Crystal record: CaInF6 (Fm-3m)

The starting structure is a calculated one from the Alexandria database (agm002148290).

Method
Our DFT code relaxed the cell in r2SCAN, with our DFT code's soft PAW datasets, plane waves to 500 eV, Gaussian smearing of 0.1 eV. A copy was also relaxed with the hybrid HSE06 (our DFT code) and PBEsol (our DFT code).

Computing times, on virtual CPUs of a shared AMD EPYC server
Method | k-points | One run
r2SCAN (our DFT code) | 8×8×8 | 31 s on 1 CPU
r2SCAN (VASP) | 8×8×8 | not given
PBEsol (our DFT code) | 8×8×8 | 20 s on 1 CPU
MGGAC (VASP) | 8×8×8 | not given
r2SCAN+D3(BJ) (GPAW) | 8×8×8 | not given
HSE06 (our DFT code) | 7×7×7 | 36 s on 6 CPUs
One run is the wall time to compute the 8-atom cell from scratch, at fixed geometry with those k-points, plus any analysis of its bands, orbitals and charges, which differs between methods.

HSE06 tends to make a metal's bands too wide and its moments too large, so a GGA is often nearer to measurement. The density of states is a broadened average over interpolated bands, and can be 20% or more from the value at the Fermi level itself.

Structure
data_CaInF6
_symmetry_space_group_name_H-M 'Fm-3m'
_symmetry_Int_Tables_number 225
_cell_length_a 8.624
_cell_length_b 8.624
_cell_length_c 8.624
_cell_angle_alpha 90
_cell_angle_beta 90
_cell_angle_gamma 90
loop_
_atom_site_label
_atom_site_fract_x
_atom_site_fract_y
_atom_site_fract_z
F1 0 0 0.26
Ca1 0 0 0
In1 0 0 0.5

Properties
Property | Method and value
Formation energy (eV/atom) | r2SCAN gives −2.798, HSE06 gives −2.557, PBEsol gives −2.587
Volume per atom (Å³) | r2SCAN gives 20.05, HSE06 gives 20.22, PBEsol gives 19.99
Bulk modulus (GPa) | HSE06 gives 52, PBEsol gives 52
Density of states at E_F (states/eV per atom) | r2SCAN gives 1.76, HSE06 gives 1.36, PBEsol gives 1.68
Shear modulus (GPa) | HSE06 gives 10, PBEsol gives 14
Highest phonon at Γ (cm⁻¹) | r2SCAN gives 538, HSE06 gives 536, PBEsol gives 526

It has no band gap in r2SCAN, and the states at the Fermi level are mainly F p. It has none in HSE06 either.

Stability
At 0 K, r2SCAN finds no imaginary vibration at the zone centre, though r2SCAN in the program VASP finds a vibration that is very soft or unstable.